Crystal record: Ti4WC4N (R-3m)

The starting structure is a calculated one, made by putting other elements into a structure from the Materials Project or the Crystallography Open Database and relaxing it with the learned potential PET-OMat.

How was it computed?
Structure relaxed by r2SCAN in our DFT code. Also run on that structure: the hybrid HSE06 (our DFT code). Relaxed separately: the machine-learned potential SevenNet-0.

Computing times, on virtual CPUs of a shared AMD EPYC server
Method | k-points | One run
r2SCAN (our DFT code) | 11×11×11 | 72 s on 1 CPU
r2SCAN (VASP) | 11×11×11 | not given
TM (VASP) | 11×11×11 | not given
rSCAN (VASP) | 11×11×11 | not given
HSE06 (our DFT code) | 10×10×10 | 40 s on 12 CPUs
SevenNet-0 | n/a | under 1 s on 1 CPU
PBEsol+DMFT (w2dynamics) | 12×12×12 | not given
One run is the wall time to compute the 10-atom cell from scratch, at fixed geometry with those k-points, plus any analysis of its bands, orbitals and charges, which differs between methods. DMFT's k-points and times are for primitive cells, which can have fewer atoms, and one run covers its bands and all the iterations of its loop.

The formation energy's elemental references include diamond-cubic C. HSE06 tends to make a metal's bands too wide and its moments too large, so a GGA is often nearer to measurement. The density of states is a broadened average over interpolated bands, and can be 20% or more from the value at the Fermi level itself.

Where are the atoms?
data_Ti4WC4N
_symmetry_space_group_name_H-M 'R-3m'
_symmetry_Int_Tables_number 166
_cell_length_a 3.047
_cell_length_b 3.047
_cell_length_c 37.424
_cell_angle_alpha 90
_cell_angle_beta 90
_cell_angle_gamma 120
loop_
_atom_site_label
_atom_site_fract_x
_atom_site_fract_y
_atom_site_fract_z
C1 0 0 0.1009
C2 0 0 0.2998
N1 0 0 0.5
Ti1 0 0 0.2
Ti2 0 0 0.4008
W1 0 0 0

What does the calculation predict?
Property | r2SCAN | HSE06 | SevenNet-0
Formation energy (eV/atom) | −1.051 | n/a | −0.959
Volume per atom (Å³) | 10.03 | n/a | 10.15
Bulk modulus (GPa) | n/a | n/a | 293
Density of states at E_F (states/eV per atom) | 0.33 | 0.25 | n/a

It has no band gap in r2SCAN, and the states at the Fermi level are mainly Ti d. It has none in HSE06 either. Dynamical mean-field theory (PBEsol+DMFT in w2dynamics; U = 4.6 eV and J = 0.57 eV on Ti d; a static U of 6 eV on N p) describes the paramagnet at 600 K. Such results depend on U and J, and some true Mott insulators stay metals. The paramagnet is a Fermi liquid. It has a mass enhancement of 1.1 and no large unscreened d moment.

What is known of its stability?
At 0 K, SevenNet-0 finds no imaginary vibration in a supercell of 40 atoms.